Computed properties of Mo2TeSSe2 (R3m)

Mo2TeSSe2 was derived from MoSSe (R3m; itself made from MoSe2 by substitution) by making a 1 + 1 superlattice of S and Te (0001) planes (on the ordered crystal's own axes).

Method
Structure relaxed by PBE+D3(BJ) in the program VASP. Also run on that structure: G0W0@PBE (VASP). Relaxed separately: the machine-learned potential PET-OMAD-S+D3(BJ).

Computing times, on virtual CPUs of a shared server
Method | k-points | One run
PBE+D3(BJ) (VASP) | 8×8×8 | 1.9 min on 2 CPUs
r2SCAN+rVV10 (VASP) | 8×8×8 | 7.2 min on 1 CPU
HSEsol (VASP) | 5×5×5 | 13 min on 16 CPUs
G0W0@PBE (VASP) | 4×4×4 | 28 min on 16 CPUs
PET-OMAD-S+D3(BJ) | n/a | under 1 s on 1 CPU
One run is the wall time to compute the 6-atom cell from scratch, at fixed geometry with those k-points, plus any analysis of its bands, orbitals and charges, which differs between methods.

The G0W0@PBE k-mesh misses a band edge, which was reached by a step of 0.37 eV along the PBE+D3(BJ) bands. Spin-orbit coupling is left out of the properties listed below, though the crystal holds Te. The formation energy's elemental references include the S8 molecule.

Structure
The crystal is trigonal (R3m). Its primitive cell in fractional coordinates:
a, b, c = 3.302, 3.302, 12.902 Å; α, β, γ = 90°, 82.65°, 120°
Te 0.7567 0.3784 0.8649
S 0.7532 0.8766 0.3702
Se 0.5871 0.7935 0.6194
Se 0.5707 0.2854 0.1439
Mo 0.3236 0.6618 0.0146
Mo 0.3414 0.1707 0.488

Properties
Property | Method and value
Band gap (eV) | PBE+D3(BJ) gives 0.35, G0W0@PBE gives 0.78
Formation energy (eV/atom) | PBE+D3(BJ) gives −0.621, PET-OMAD-S+D3(BJ) gives −0.654
Volume per atom (Å³) | PBE+D3(BJ) gives 20.08, PET-OMAD-S+D3(BJ) gives 18.95
Bulk modulus (GPa) | PBE+D3(BJ) gives 56, PET-OMAD-S+D3(BJ) gives 71

In PBE+D3(BJ) the gap is indirect; the conduction edge is mainly Mo d.

Stability
At 0 K, local-orbital LDA in the program CP2K finds no imaginary vibration at the zone centre.